Relaxed structures: Ru8Si

A uniaxial stress strained Ru8Si along [110]. Positive strain is tensile. The atoms and the rest of the lattice relaxed, so that the only stress is the imposed one.

Ru8Si (I4/mmm), -2.4% uniaxial strain along [110], relaxed in r2SCAN:
{"group": "Fmmm", "cell": {"a": 3.801, "b": 11.062, "c": 11.448}, "sites": [["Ru", "8h", 0, 0.169, 0.5], ["Ru", "8i", 0, 0, 0.3277], ["Ru", "16m", 0, 0.1691, 0.1682], ["Si", "4a", 0, 0, 0]]}

Ru8Si (I4/mmm), -2.4% uniaxial strain along [110], relaxed in PBEsol:
{"group": "Fmmm", "cell": {"a": 3.785, "b": 11.018, "c": 11.402}, "sites": [["Ru", "8h", 0, 0.1691, 0.5], ["Ru", "8i", 0, 0, 0.3278], ["Ru", "16m", 0, 0.1689, 0.1682], ["Si", "4a", 0, 0, 0]]}

Ru8Si (I4/mmm), -2.4% uniaxial strain along [110], relaxed in HSE06:
{"group": "Fmmm", "cell": {"a": 3.78, "b": 10.995, "c": 11.369}, "sites": [["Ru", "8h", 0, 0.1701, 0.5], ["Ru", "8i", 0, 0, 0.3268], ["Ru", "16m", 0, 0.1696, 0.1689], ["Si", "4a", 0, 0, 0]]}

Ru8Si (I4/mmm), -1.2% uniaxial strain along [110], relaxed in r2SCAN:
{"group": "Fmmm", "cell": {"a": 3.788, "b": 11.198, "c": 11.39}, "sites": [["Ru", "8h", 0, 0.1699, 0.5], ["Ru", "8i", 0, 0, 0.3285], ["Ru", "16m", 0, 0.169, 0.1686], ["Si", "4a", 0, 0, 0]]}

Ru8Si (I4/mmm), -1.2% uniaxial strain along [110], relaxed in PBEsol:
{"group": "Fmmm", "cell": {"a": 3.772, "b": 11.154, "c": 11.344}, "sites": [["Ru", "8h", 0, 0.1699, 0.5], ["Ru", "8i", 0, 0, 0.3286], ["Ru", "16m", 0, 0.1689, 0.1686], ["Si", "4a", 0, 0, 0]]}

Ru8Si (I4/mmm), -1.2% uniaxial strain along [110], relaxed in HSE06:
{"group": "Fmmm", "cell": {"a": 3.768, "b": 11.13, "c": 11.316}, "sites": [["Ru", "8h", 0, 0.171, 0.5], ["Ru", "8i", 0, 0, 0.3275], ["Ru", "16m", 0, 0.1697, 0.1693], ["Si", "4a", 0, 0, 0]]}

Ru8Si (I4/mmm), +1.2% uniaxial strain along [110], relaxed in r2SCAN:
{"group": "Fmmm", "cell": {"a": 3.765, "b": 11.281, "c": 11.47}, "sites": [["Ru", "8h", 0, 0.1699, 0.5], ["Ru", "8i", 0, 0, 0.3286], ["Ru", "16m", 0, 0.1693, 0.1689], ["Si", "4a", 0, 0, 0]]}

Ru8Si (I4/mmm), +1.2% uniaxial strain along [110], relaxed in PBEsol:
{"group": "Fmmm", "cell": {"a": 3.749, "b": 11.236, "c": 11.425}, "sites": [["Ru", "8h", 0, 0.1699, 0.5], ["Ru", "8i", 0, 0, 0.3287], ["Ru", "16m", 0, 0.1691, 0.1688], ["Si", "4a", 0, 0, 0]]}

Ru8Si (I4/mmm), +1.2% uniaxial strain along [110], relaxed in HSE06:
{"group": "Fmmm", "cell": {"a": 3.746, "b": 11.217, "c": 11.401}, "sites": [["Ru", "8h", 0, 0.171, 0.5], ["Ru", "8i", 0, 0, 0.3275], ["Ru", "16m", 0, 0.17, 0.1696], ["Si", "4a", 0, 0, 0]]}

Ru8Si (I4/mmm), +2.4% uniaxial strain along [110], relaxed in r2SCAN:
{"group": "Fmmm", "cell": {"a": 3.754, "b": 11.229, "c": 11.606}, "sites": [["Ru", "8h", 0, 0.169, 0.5], ["Ru", "8i", 0, 0, 0.3279], ["Ru", "16m", 0, 0.1695, 0.1688], ["Si", "4a", 0, 0, 0]]}

Ru8Si (I4/mmm), +2.4% uniaxial strain along [110], relaxed in PBEsol:
{"group": "Fmmm", "cell": {"a": 3.738, "b": 11.185, "c": 11.56}, "sites": [["Ru", "8h", 0, 0.1691, 0.5], ["Ru", "8i", 0, 0, 0.328], ["Ru", "16m", 0, 0.1694, 0.1687], ["Si", "4a", 0, 0, 0]]}

Ru8Si (I4/mmm), +2.4% uniaxial strain along [110], relaxed in HSE06:
{"group": "Fmmm", "cell": {"a": 3.735, "b": 11.17, "c": 11.536}, "sites": [["Ru", "8h", 0, 0.1703, 0.5], ["Ru", "8i", 0, 0, 0.3268], ["Ru", "16m", 0, 0.1702, 0.1696], ["Si", "4a", 0, 0, 0]]}

Ru8Si (I4/mmm), +2.4% uniaxial strain along [110], other dimensions held, relaxed in r2SCAN:
{"group": "Fmmm", "cell": {"a": 3.777, "b": 11.334, "c": 11.606}, "sites": [["Ru", "8h", 0, 0.1699, 0.5], ["Ru", "8i", 0, 0, 0.3279], ["Ru", "16m", 0, 0.1697, 0.1691], ["Si", "4a", 0, 0, 0]]}

Ru8Si (I4/mmm), +2.4% uniaxial strain along [110], other dimensions held, relaxed in PBEsol:
{"group": "Fmmm", "cell": {"a": 3.76, "b": 11.289, "c": 11.56}, "sites": [["Ru", "8h", 0, 0.1699, 0.5], ["Ru", "8i", 0, 0, 0.328], ["Ru", "16m", 0, 0.1695, 0.169], ["Si", "4a", 0, 0, 0]]}

Ru8Si (I4/mmm), +2.4% uniaxial strain along [110], other dimensions held, relaxed in HSE06:
{"group": "Fmmm", "cell": {"a": 3.757, "b": 11.265, "c": 11.536}, "sites": [["Ru", "8h", 0, 0.1711, 0.5], ["Ru", "8i", 0, 0, 0.3267], ["Ru", "16m", 0, 0.1703, 0.1699], ["Si", "4a", 0, 0, 0]]}
